Relaxed structures: PbSe

In PbSe, a fraction x of the Pb atoms was replaced by Cd. Every composition used one cell of 8 atoms with 4 of these sites, and the atoms and the lattice relaxed.

PbSe (Fm-3m), relaxed in rMS-RPBEl (VASP):
{"group": "Fm-3m", "cell": {"a": 6.198}, "sites": [["Pb", "4a", 0, 0, 0], ["Se", "4b", 0, 0, 0.5]]}

PbSe (Fm-3m), relaxed in HSEsol (our DFT code):
{"group": "Fm-3m", "cell": {"a": 6.098}, "sites": [["Pb", "4a", 0, 0, 0], ["Se", "4b", 0, 0, 0.5]]}

CdPb3Se4 (Pm-3m), unstable to distortion according to a learned potential, relaxed in r2SCAN (our DFT code):
{"group": "Pm-3m", "cell": {"a": 6.069}, "sites": [["Cd", "1a", 0, 0, 0], ["Pb", "3c", 0, 0.5, 0.5], ["Se", "1b", 0.5, 0.5, 0.5], ["Se", "3d", 0, 0, 0.5]]}

CdPb3Se4 (Pm-3m), unstable to distortion according to a learned potential, relaxed in PBEsol (VASP):
{"group": "Pm-3m", "cell": {"a": 5.998}, "sites": [["Cd", "1a", 0, 0, 0], ["Pb", "3c", 0, 0.5, 0.5], ["Se", "1b", 0.5, 0.5, 0.5], ["Se", "3d", 0, 0, 0.5]]}

CdPb3Se4 (Pm-3m), unstable to distortion according to a learned potential, relaxed in HSE06 (our DFT code):
{"group": "Pm-3m", "cell": {"a": 6.064}, "sites": [["Cd", "1a", 0, 0, 0], ["Pb", "3c", 0, 0.5, 0.5], ["Se", "1b", 0.5, 0.5, 0.5], ["Se", "3d", 0, 0, 0.5]]}

CdPb3Se4 (Pm-3m), unstable to distortion according to a learned potential, relaxed in HSEsol (our DFT code):
{"group": "Pm-3m", "cell": {"a": 5.989}, "sites": [["Cd", "1a", 0, 0, 0], ["Pb", "3c", 0, 0.5, 0.5], ["Se", "1b", 0.5, 0.5, 0.5], ["Se", "3d", 0, 0, 0.5]]}

CdPbSe2 (P4/mmm), relaxed in PBEsol+SOC (our DFT code):
{"group": "P4/mmm", "cell": {"a": 4.149, "c": 5.873}, "sites": [["Cd", "1a", 0, 0, 0], ["Pb", "1d", 0.5, 0.5, 0.5], ["Se", "1b", 0, 0, 0.5], ["Se", "1c", 0.5, 0.5, 0]]}

CdPbSe2 (P4/mmm), relaxed in rMS-RPBEl (VASP):
{"group": "P4/mmm", "cell": {"a": 4.227, "c": 5.977}, "sites": [["Cd", "1a", 0, 0, 0], ["Pb", "1d", 0.5, 0.5, 0.5], ["Se", "1b", 0, 0, 0.5], ["Se", "1c", 0.5, 0.5, 0]]}

CdPbSe2 (P4/mmm), relaxed in r2SCAN+SOC (our DFT code):
{"group": "P4/mmm", "cell": {"a": 4.2, "c": 5.939}, "sites": [["Cd", "1a", 0, 0, 0], ["Pb", "1d", 0.5, 0.5, 0.5], ["Se", "1b", 0, 0, 0.5], ["Se", "1c", 0.5, 0.5, 0]]}

CdPbSe2 (P4/mmm), relaxed in HSE06 (our DFT code):
{"group": "P4/mmm", "cell": {"a": 4.206, "c": 5.942}, "sites": [["Cd", "1a", 0, 0, 0], ["Pb", "1d", 0.5, 0.5, 0.5], ["Se", "1b", 0, 0, 0.5], ["Se", "1c", 0.5, 0.5, 0]]}

CdPbSe2 (P4/mmm), relaxed in HSEsol (our DFT code):
{"group": "P4/mmm", "cell": {"a": 4.152, "c": 5.868}, "sites": [["Cd", "1a", 0, 0, 0], ["Pb", "1d", 0.5, 0.5, 0.5], ["Se", "1b", 0, 0, 0.5], ["Se", "1c", 0.5, 0.5, 0]]}

Cd3PbSe4 (Pm-3m), unstable to distortion according to a learned potential, relaxed in HSEsol (our DFT code):
{"group": "Pm-3m", "cell": {"a": 5.744}, "sites": [["Cd", "3d", 0, 0, 0.5], ["Pb", "1b", 0.5, 0.5, 0.5], ["Se", "1a", 0, 0, 0], ["Se", "3c", 0, 0.5, 0.5]]}

CdSe (Fm-3m), relaxed in PBEsol+SOC (our DFT code):
{"group": "Fm-3m", "cell": {"a": 5.626}, "sites": [["Cd", "4a", 0, 0, 0], ["Se", "4b", 0, 0, 0.5]]}

CdSe (Fm-3m), relaxed in rMS-RPBEl (VASP):
{"group": "Fm-3m", "cell": {"a": 5.723}, "sites": [["Cd", "4a", 0, 0, 0], ["Se", "4b", 0, 0, 0.5]]}
